Relaxed structures: Sn2GeSi3N8

In Sn2GeSi3N8, a fraction x of the Sn atoms was replaced by Hf. Every composition used one cell of 14 atoms with 2 of these sites, and the atoms and the lattice relaxed.

HfSnGeSi3N8 (Pm), relaxed in PBEsol (Quantum ESPRESSO):
{"group": "Pm", "cell": {"a": 7.823, "b": 3.103, "c": 7.949, "beta": 115.1}, "sites": [["Ge", "1a", 0.4245, 0, 0.2587], ["Hf", "1b", 0.1532, 0.5, 0.4202], ["N", "1a", 0.2621, 0, 0.0122], ["N", "1a", 0.6793, 0, 0.3244], ["N", "1a", 0.6873, 0, 0.7015], ["N", "1a", 0.9984, 0, 0.2853], ["N", "1b", 0.3655, 0.5, 0.6882], ["N", "1b", 0.3671, 0.5, 0.3418], ["N", "1b", 0.6955, 0.5, 0.0174], ["N", "1b", 0.9548, 0.5, 0.6167], ["Si", "1a", 0.7606, 0, 0.1502], ["Si", "1a", 0.8181, 0, 0.5653], ["Si", "1b", 0.6079, 0.5, 0.7697], ["Sn", "1b", 0.2257, 0.5, 0.8485]]}

Hf2GeSi3N8 (Pm), relaxed in PBEsol (Quantum ESPRESSO):
{"group": "Pm", "cell": {"a": 7.864, "b": 3.094, "c": 7.948, "beta": 114.5}, "sites": [["Ge", "1a", 0.4279, 0, 0.2611], ["Hf", "1b", 0.1534, 0.5, 0.423], ["Hf", "1b", 0.2156, 0.5, 0.8448], ["N", "1a", 0.296, 0, 0.0109], ["N", "1a", 0.6786, 0, 0.3231], ["N", "1a", 0.6789, 0, 0.6969], ["N", "1a", 0.9981, 0, 0.2883], ["N", "1b", 0.3633, 0.5, 0.6943], ["N", "1b", 0.3635, 0.5, 0.341], ["N", "1b", 0.7011, 0.5, 0.0164], ["N", "1b", 0.9463, 0.5, 0.6197], ["Si", "1a", 0.7616, 0, 0.1495], ["Si", "1a", 0.8122, 0, 0.5628], ["Si", "1b", 0.6034, 0.5, 0.7683]]}
